Monoclinic GaVAs2I2 from first principles

This crystal was derived from AlVAs2I2 (Cm; itself made from MoSe2 by substitution) by replacing Al by Ga.

PBE+D3(BJ): plane-wave DFT (VASP), gave the structure

Computing times, on virtual CPUs of a shared server
Method | k-points | One run
PBE+D3(BJ) (VASP) | 10×7×10 | 2.4 min on 12 CPUs
One run is the wall time to compute the 6-atom cell from scratch, at fixed geometry with those k-points, plus any analysis of its bands, orbitals and charges, which differs between methods.

A machine-learned potential finds that this structure, once disturbed, distorts and gains at least 6 meV per atom. The density of states is a broadened average over interpolated bands, and can be 20% or more from the value at the Fermi level itself. The formation energy's elemental references include the I2 molecule. The spins were started parallel, and another order may lie lower.

data_GaVAs2I2
_symmetry_space_group_name_H-M 'Cm'
_symmetry_Int_Tables_number 8
_cell_length_a 14.89
_cell_length_b 3.696
_cell_length_c 5.876
_cell_angle_alpha 90
_cell_angle_beta 108.54
_cell_angle_gamma 90
loop_
_atom_site_label
_atom_site_fract_x
_atom_site_fract_y
_atom_site_fract_z
Ga1 0.016 0 0.7728
V1 0.4938 0 0.0979
As1 0.9012 0 0.1909
As2 0.0702 0 0.4156
I1 0.3469 0 0.6593
I2 0.6709 0 0.03

Property | PBE+D3(BJ)
Formation energy (eV/atom) | −0.259
Spin moment per atom (μB) | 0.13
Volume per atom (Å³) | 25.55
Density of states at E_F (states/eV per atom) | 0.42

It has no band gap in PBE+D3(BJ), and the states at the Fermi level are mainly V d.